Relaxed structures: Zr2Sn2PtS10

One point defect at a time was put into Zr2Sn2PtS10: S vacancy (site 7 of 10); Pt interstitial. The perfect cell has 45 atoms. Its lattice was held, and the atoms relaxed.

Zr2Sn2PtS10 (P3m1), relaxed in r2SCAN+D3(BJ) (VASP):
{"group": "P3m1", "cell": {"a": 3.637, "c": 28.678}, "sites": [["Pt", "1a", 0, 0, 0.2011], ["S", "1b", "1/3", "2/3", 0.1601], ["S", "1b", "1/3", "2/3", 0.3406], ["S", "1b", "1/3", "2/3", 0.545], ["S", "1b", "1/3", "2/3", 0.7504], ["S", "1b", "1/3", "2/3", 0.9587], ["S", "1c", "2/3", "1/3", 0.0612], ["S", "1c", "2/3", "1/3", 0.2422], ["S", "1c", "2/3", "1/3", 0.4423], ["S", "1c", "2/3", "1/3", 0.6466], ["S", "1c", "2/3", "1/3", 0.8529], ["Sn", "1a", 0, 0, 0.01], ["Sn", "1a", 0, 0, 0.8017], ["Zr", "1a", 0, 0, 0.3915], ["Zr", "1a", 0, 0, 0.5958]]}

Zr2Sn2PtS10 (P3m1), relaxed in rev-vdW-DF2 (VASP):
{"group": "P3m1", "cell": {"a": 3.648, "c": 28.373}, "sites": [["Pt", "1a", 0, 0, 0.2006], ["S", "1b", "1/3", "2/3", 0.1588], ["S", "1b", "1/3", "2/3", 0.3392], ["S", "1b", "1/3", "2/3", 0.5442], ["S", "1b", "1/3", "2/3", 0.7494], ["S", "1b", "1/3", "2/3", 0.9579], ["S", "1c", "2/3", "1/3", 0.0634], ["S", "1c", "2/3", "1/3", 0.2425], ["S", "1c", "2/3", "1/3", 0.4425], ["S", "1c", "2/3", "1/3", 0.6474], ["S", "1c", "2/3", "1/3", 0.8549], ["Sn", "1a", 0, 0, 0.0106], ["Sn", "1a", 0, 0, 0.8021], ["Zr", "1a", 0, 0, 0.3909], ["Zr", "1a", 0, 0, 0.5957]]}

Zr2Sn2PtS10 (P3m1), relaxed in optB88-vdW (SIESTA):
{"group": "P3m1", "cell": {"a": 3.684, "c": 28.253}, "sites": [["Pt", "1a", 0, 0, 0.8004], ["S", "1b", "1/3", "2/3", 0.044], ["S", "1b", "1/3", "2/3", 0.2511], ["S", "1b", "1/3", "2/3", 0.4553], ["S", "1b", "1/3", "2/3", 0.6607], ["S", "1b", "1/3", "2/3", 0.8431], ["S", "1c", "2/3", "1/3", 0.1431], ["S", "1c", "2/3", "1/3", 0.3519], ["S", "1c", "2/3", "1/3", 0.5573], ["S", "1c", "2/3", "1/3", 0.7575], ["S", "1c", "2/3", "1/3", 0.9359], ["Sn", "1a", 0, 0, 0.1971], ["Sn", "1a", 0, 0, 0.9899], ["Zr", "1a", 0, 0, 0.4036], ["Zr", "1a", 0, 0, 0.609]]}

A neutral S vacancy (site 7 of 10) in Zr2Sn2PtS10 (P3m1), 45-atom cell, relaxed in r2SCAN+D3(BJ) (VASP):
44
Lattice="0 6.2989 0 -5.455 -3.1495 0 0 0 28.6781" pbc="T T T"
Sn -3.734 0.057 0.272
Sn -0.098 0.057 0.272
Sn -1.912 3.205 0.27
S -1.911 -0.996 1.74
S -3.73 2.154 1.74
S -0.093 2.154 1.746
S -3.662 -2.084 4.59
S -1.844 1.065 4.59
S -0.026 4.215 4.59
Pt -3.661 0.015 5.767
Pt -0.025 0.015 5.767
Pt -1.843 3.164 5.767
S -1.842 -1.035 6.946
S -3.661 2.114 6.946
S -0.024 2.114 6.946
S -5.418 1.029 9.776
S -1.781 1.029 9.776
S -3.599 4.178 9.776
Zr -3.599 -0.021 11.234
Zr -5.417 3.128 11.234
Zr -1.78 3.128 11.234
S -5.415 -1.072 12.691
S -3.597 2.077 12.691
S -1.779 5.227 12.691
S -5.295 0.961 15.641
S -1.661 0.956 15.641
S -3.487 4.114 15.64
Zr -3.478 -0.09 17.101
Zr -5.297 3.059 17.101
Zr -1.66 3.059 17.085
S -3.473 2.016 18.548
S -1.663 5.15 18.548
S -5.3 -1.138 18.57
S -1.841 0.664 21.476
S -5.132 1.264 21.476
Sn -1.995 3.252 22.373
Sn -0.213 -0.119 23.21
Sn -3.639 0.245 23.21
S -0.189 2.21 24.129
S -2.01 -1.082 24.542
S -3.704 2.283 24.542
S -3.743 -2.038 27.483
S -1.914 1.111 27.478
S -0.1 4.252 27.478

A neutral S vacancy (site 7 of 10) in Zr2Sn2PtS10 (P3m1), 45-atom cell, relaxed in rev-vdW-DF2 (VASP):
44
Lattice="0 6.3182 0 -5.4717 -3.1591 0 0 0 28.3727" pbc="T T T"
Sn -3.736 0.052 0.286
Sn -0.089 0.052 0.286
Sn -1.908 3.208 0.283
S -1.906 -1.005 1.782
S -3.73 2.155 1.782
S -0.082 2.154 1.788
S -3.667 -2.094 4.498
S -1.844 1.065 4.498
S -0.02 4.224 4.498
Pt -3.666 0.011 5.684
Pt -0.018 0.011 5.684
Pt -1.842 3.17 5.684
S -1.842 -1.042 6.873
S -3.666 2.117 6.873
S -0.018 2.117 6.874
S -5.44 1.035 9.629
S -1.792 1.035 9.629
S -3.616 4.195 9.629
Zr -3.615 -0.018 11.095
Zr -5.439 3.141 11.095
Zr -1.791 3.141 11.095
S -5.438 -1.072 12.56
S -3.614 2.087 12.56
S -1.79 5.246 12.56
S -5.33 0.975 15.453
S -1.684 0.971 15.453
S -3.517 4.137 15.452
Zr -3.508 -0.08 16.919
Zr -5.332 3.079 16.919
Zr -1.684 3.079 16.905
S -5.335 -1.131 18.398
S -3.502 2.033 18.373
S -1.687 5.177 18.373
S -1.837 0.649 21.23
S -5.127 1.267 21.23
Sn -2.004 3.264 22.13
Sn -0.198 -0.114 22.993
Sn -3.647 0.23 22.993
S -0.206 2.226 23.946
S -2 -1.115 24.334
S -3.681 2.291 24.334
S -3.748 -2.047 27.166
S -1.911 1.11 27.159
S -0.092 4.26 27.159

A neutral S vacancy (site 7 of 10) in Zr2Sn2PtS10 (P3m1), 45-atom cell, relaxed in optB88-vdW (SIESTA):
44
Lattice="0 6.3801 0 -5.5253 -3.19 0 0 0 28.253" pbc="T T T"
Sn -3.782 0.059 0.276
Sn -0.1 0.057 0.276
Sn -1.935 3.245 0.27
S -1.934 -1.011 1.801
S -3.774 2.181 1.801
S -0.092 2.181 1.808
S -3.709 -2.111 4.431
S -1.868 1.079 4.431
S -0.026 4.269 4.431
Pt -3.708 0.015 5.638
Pt -0.024 0.015 5.638
Pt -1.866 3.205 5.638
S -1.865 -1.049 6.849
S -3.707 2.141 6.849
S -0.023 2.141 6.85
S -5.488 1.043 9.586
S -1.805 1.043 9.586
S -3.647 4.233 9.586
Zr -3.645 -0.021 11.049
Zr -5.487 3.169 11.049
Zr -1.804 3.169 11.048
S -5.486 -1.085 12.508
S -3.644 2.105 12.509
S -1.802 5.295 12.509
S -5.364 0.975 15.399
S -1.684 0.969 15.399
S -3.535 4.169 15.397
Zr -1.682 3.098 16.843
Zr -3.526 -0.091 16.861
Zr -5.366 3.1 16.861
S -5.369 -1.153 18.34
S -3.517 2.045 18.308
S -1.687 5.215 18.308
S -1.862 0.646 21.127
S -5.173 1.291 21.127
Sn -2.042 3.306 22.009
Sn -0.202 -0.1 22.929
Sn -3.698 0.226 22.929
S -0.243 2.268 23.907
S -2.025 -1.145 24.278
S -3.704 2.327 24.278
S -3.8 -2.059 27.008
S -1.94 1.127 26.997
S -0.103 4.308 26.997
